Crystal record: W2Ti2Se7Te (P3m1)

This crystal was derived from W2Mo2Se7Te (P3m1; itself made from WSe2 by substitution) by replacing Mo by Ti.

Structure relaxed by rev-vdW-DF2 in the program VASP. Also run on that structure: r2SCAN+rVV10 (VASP).

Computing times, on virtual CPUs of a shared server
Method | k-points | One run
rev-vdW-DF2 (VASP) | 11×11×1 | 4.8 min on 6 CPUs
r2SCAN+rVV10 (VASP) | 11×11×1 | 33 min on 2 CPUs
One run is the wall time to compute the 12-atom cell from scratch, at fixed geometry with those k-points, plus any analysis of its bands, orbitals and charges, which differs between methods.

The density of states is a broadened average over interpolated bands, and can be 20% or more from the value at the Fermi level itself.

The crystal is trigonal (P3m1). Its primitive cell in POSCAR format:
W2Ti2Se7Te
1.0
3.4121 0 0
-1.706 -2.9549 0
0 0 -25.9174
Se Ti Te W
7 2 1 2
Direct
0.3333 0.6667 0.566
0 0 0.8132
0.3333 0.6667 0.692
0 0 0.9403
0.3333 0.6667 0.0603
0 0 0.3048
0.3333 0.6667 0.1862
0 0 0.6292
0 0 0.1232
0 0 0.4405
0.3333 0.6667 0.8768
0.3333 0.6667 0.3675

Property | rev-vdW-DF2 | r2SCAN+rVV10
Formation energy (eV/atom) | −0.711 | n/a
Volume per atom (Å³) | 21.78 | n/a
Density of states within 0.4 eV of E_F (states/eV per atom) | 0.39 | 0.33

It has no band gap in rev-vdW-DF2, and the states at the Fermi level are mainly Ti d, W d and Se p.